Relaxed structures: Fe3CoB4

One point defect at a time was put into Fe3CoB4: B vacancy (site 1 of 3); Fe vacancy (site 1 of 2); C interstitial. The perfect cell has 24 atoms. Its lattice was held, and the atoms relaxed.

A neutral B vacancy (site 1 of 3) in Fe3CoB4 (Amm2), 24-atom cell, spin-polarized, relaxed in PBEsol (VASP):
{"group": "Amm2", "cell": {"a": 6.01, "b": 8.427, "c": 7.287}, "sites": [["B", "2a", 0, 0, 0.5737], ["B", "4c", 0.252, 0, 0.429], ["B", "4d", 0, 0.1675, 0.0737], ["B", "4e", 0.5, 0.1724, 0.0711], ["B", "8f", 0.2487, 0.1684, 0.928], ["Co", "2a", 0, 0, 0.862], ["Co", "4d", 0, 0.1667, 0.3607], ["Fe", "2b", 0.5, 0, 0.8525], ["Fe", "4c", 0.2563, 0, 0.1388], ["Fe", "4e", 0.5, 0.1626, 0.3592], ["Fe", "8f", 0.2534, 0.1639, 0.6405]]}

A neutral Fe vacancy (site 1 of 2) in Fe3CoB4 (Amm2), 24-atom cell, spin-polarized, relaxed in PBEsol (VASP):
{"group": "Amm2", "cell": {"a": 6.01, "b": 8.427, "c": 7.287}, "sites": [["B", "2a", 0, 0, 0.5754], ["B", "2b", 0.5, 0, 0.5702], ["B", "4c", 0.2485, 0, 0.429], ["B", "4d", 0, 0.1656, 0.0735], ["B", "4e", 0.5, 0.1629, 0.0658], ["B", "8f", 0.2522, 0.1639, 0.9266], ["Co", "2a", 0, 0, 0.8633], ["Co", "4d", 0, 0.1682, 0.3618], ["Fe", "4c", 0.2601, 0, 0.1373], ["Fe", "4e", 0.5, 0.169, 0.3608], ["Fe", "8f", 0.2554, 0.1671, 0.6422]]}

A neutral C interstitial in Fe3CoB4 (Amm2), 24-atom cell, spin-polarized, relaxed in PBEsol (VASP):
{"group": "Amm2", "cell": {"a": 6.01, "b": 8.427, "c": 7.287}, "sites": [["B", "2a", 0, 0, 0.9207], ["B", "2b", 0.5, 0, 0.9178], ["B", "4c", 0.259, 0, 0.7736], ["B", "4d", 0, 0.1767, 0.4099], ["B", "4e", 0.5, 0.1758, 0.4121], ["B", "8f", 0.254, 0.1711, 0.2641], ["C", "2a", 0, 0, 0.5068], ["Co", "2b", 0.5, 0, 0.1944], ["Co", "4e", 0.5, 0.1684, 0.7057], ["Fe", "2a", 0, 0, 0.2194], ["Fe", "4c", 0.2892, 0, 0.4768], ["Fe", "4d", 0, 0.1567, 0.6961], ["Fe", "8f", 0.2443, 0.1637, 0.9822]]}
